Relaxed structures: La2NiZnSb4

In La2NiZnSb4 at 4 GPa, every Sb atom was replaced by As or Bi. Each began in the structure of La2NiZnSb4, and the atoms and the lattice relaxed at 4 GPa within its symmetry.

La2NiZnAs4 (P-4m2), at 4 GPa, relaxed in PBEsol (VASP):
{"group": "P-4m2", "cell": {"a": 3.914, "c": 10.125}, "sites": [["As", "1a", 0, 0, 0], ["As", "1b", 0.5, 0.5, 0], ["As", "2g", 0, 0.5, 0.3527], ["La", "2g", 0, 0.5, 0.7623], ["Ni", "1c", 0.5, 0.5, 0.5], ["Zn", "1d", 0, 0, 0.5]]}

La2NiZnBi4 (P-4m2), at 4 GPa, relaxed in PBEsol (VASP):
{"group": "P-4m2", "cell": {"a": 4.503, "c": 9.614}, "sites": [["Bi", "1a", 0, 0, 0], ["Bi", "1b", 0.5, 0.5, 0], ["Bi", "2g", 0, 0.5, 0.338], ["La", "2g", 0, 0.5, 0.7347], ["Ni", "1c", 0.5, 0.5, 0.5], ["Zn", "1d", 0, 0, 0.5]]}
